Relaxed structures: MgAu

In MgAu, a fraction x of the Au atoms was replaced by Ag. Every composition used one cell of 8 atoms with 4 of these sites, and the atoms and the lattice relaxed.

MgAu (Pm-3m), relaxed in vdW-DF-cx (SIESTA):
{"group": "Pm-3m", "cell": {"a": 3.279}, "sites": [["Au", "1a", 0, 0, 0], ["Mg", "1b", 0.5, 0.5, 0.5]]}

Mg4AgAu3 (Im-3m), relaxed in LDA (our DFT code):
{"group": "Im-3m", "cell": {"a": 6.441}, "sites": [["Ag", "2a", 0, 0, 0], ["Au", "6b", 0, 0, 0.5], ["Mg", "8c", 0.25, 0.25, 0.25]]}

Mg2AgAu (P4/mmm), relaxed in LDA (our DFT code):
{"group": "P4/mmm", "cell": {"a": 4.511, "c": 3.293}, "sites": [["Ag", "1a", 0, 0, 0], ["Au", "1c", 0.5, 0.5, 0], ["Mg", "2e", 0, 0.5, 0.5]]}

Mg2AgAu (P4/mmm), relaxed in r2SCAN (our DFT code):
{"group": "P4/mmm", "cell": {"a": 4.597, "c": 3.347}, "sites": [["Ag", "1a", 0, 0, 0], ["Au", "1c", 0.5, 0.5, 0], ["Mg", "2e", 0, 0.5, 0.5]]}

Mg2AgAu (P4/mmm), relaxed in vdW-DF-cx (SIESTA):
{"group": "P4/mmm", "cell": {"a": 4.626, "c": 3.315}, "sites": [["Ag", "1a", 0, 0, 0], ["Au", "1c", 0.5, 0.5, 0], ["Mg", "2e", 0, 0.5, 0.5]]}

Mg4Ag3Au (Im-3m), relaxed in LDA (our DFT code):
{"group": "Im-3m", "cell": {"a": 6.457}, "sites": [["Ag", "6b", 0, 0, 0.5], ["Au", "2a", 0, 0, 0], ["Mg", "8c", 0.25, 0.25, 0.25]]}
